Orthorhombic La2O2Cl5 from first principles

This crystal was derived from U2O2Cl5 (Cmmm) by replacing U by La.

Structure relaxed by PBEsol in the program VASP. Relaxed separately: the machine-learned potential MACE-MPA-0 and r2SCAN (our DFT code).

Computing times, on virtual CPUs of a shared AMD EPYC server
Method | k-points | One run
PBEsol (VASP) | 4×4×7 | not given
r2SCAN (our DFT code) | 4×4×7 | 42 s on 1 CPU
TASK (VASP) | 4×4×7 | not given
r2SCAN+SOC (VASP) | 4×4×7 | not given
HSE06 (our DFT code) | 4×4×7 | 3.5 min on 16 CPUs
MACE-MPA-0 | n/a | under 1 s on 1 CPU
One run is the wall time to compute the 9-atom cell from scratch, at fixed geometry with those k-points, plus any analysis of its bands, orbitals and charges, which differs between methods.

An atom moved by 2.1 Å as the cell relaxed, so its bonds may not be those that it was built with. The cell's proportions changed by 45% as it relaxed. A machine-learned potential finds that this structure, once disturbed, distorts and gains at least 119 meV per atom. The density of states is a broadened average over interpolated bands, and can be 20% or more from the value at the Fermi level itself.

The crystal is orthorhombic (Cmmm). Its primitive cell in extended XYZ format, in Å:
9
Lattice="4.9053 -10.3717 0 4.9053 10.3717 0 0 0 4.2785" pbc="T T T"
O 4.905 7.582 2.139
O 4.905 -7.582 2.139
Cl 6.155 -4.949 0
Cl 3.655 4.949 0
Cl 0 0 0
Cl 6.155 4.949 0
Cl 3.655 -4.949 0
La 4.905 7.553 0
La 4.905 -7.553 0

Property | PBEsol | MACE-MPA-0 | r2SCAN
Formation energy (eV/atom) | −1.748 | −1.901 | −1.866
Volume per atom (Å³) | 48.37 | 43.26 | 49.64
Density of states at E_F (states/eV per atom) | 0.25 | n/a | 0.25

It has no band gap in PBEsol, and the states at the Fermi level are mainly O p and La f. It has none in HSE06 either. PBEsol in our DFT code has no result, as its electronic state failed the program's own checks. The hybrid HSE06 in the program VASP has no result, as it failed a test of convergence.

At 0 K, r2SCAN finds a vibration that is very soft or unstable.